Au4Ag3Sn2 (C2/m)

The starting structure is a calculated one from the Alexandria database (agm003332580).

How was it computed?
PBEsol: plane-wave DFT, gave the structure
MACE-MPA-0: machine-learned potential, relaxed for itself
r2SCAN: meta-GGA DFT, relaxed for itself

Computing times, on virtual CPUs of a shared AMD EPYC server
Method | k-points | One run
PBEsol | 8×8×4 | 64 s on 1 CPU
r2SCAN | 8×8×4 | 63 s on 1 CPU
HSE06 | 8×8×4 | 2.6 min on 8 CPUs
MACE-MPA-0 | n/a | under 1 s on 1 CPU
One run is the wall time to compute the 9-atom cell from scratch, at fixed geometry with those k-points, plus any analysis of its bands, orbitals and charges, which differs between methods.

PBEsol: This metal's shear constants change too much with the k-mesh or smearing to give. The density of states is a broadened average over interpolated bands, and can be 20% or more from the value at the Fermi level itself.

Where are the atoms?
The crystal is monoclinic (C2/m). Its primitive cell in POSCAR format:
Au4Ag3Sn2
1.0
4.2548 0.0271 -0.0398
2.1006 4.5103 0.181
0.0699 1.7068 8.6357
Ag Sn Au
3 2 4
Direct
0 0 0
0.3365 0.327 0.4471
0.6635 0.673 0.5529
0.3305 0.339 0.778
0.6695 0.661 0.222
0.0052 0.9897 0.3391
0.9948 0.0103 0.6609
0.3368 0.3263 0.112
0.6632 0.6737 0.888

What does the calculation predict?
Formation energy (eV/atom): PBEsol gives −0.086, MACE-MPA-0 gives −0.072, r2SCAN gives −0.037
Volume per atom (Å³): PBEsol gives 18.20, MACE-MPA-0 gives 19.39, r2SCAN gives 18.83
Bulk modulus (GPa): PBEsol gives 117, MACE-MPA-0 gives 82, r2SCAN gives 101
Density of states at E_F (states/eV per atom): PBEsol gives 0.25, r2SCAN gives 0.23
Highest phonon at Γ (cm⁻¹): PBEsol gives 143, MACE-MPA-0 gives 118, r2SCAN gives 133

It has no band gap in PBEsol. It has none in HSE06 either.

What is known of its stability?
At 0 K, PBEsol finds no imaginary vibration at the zone centre.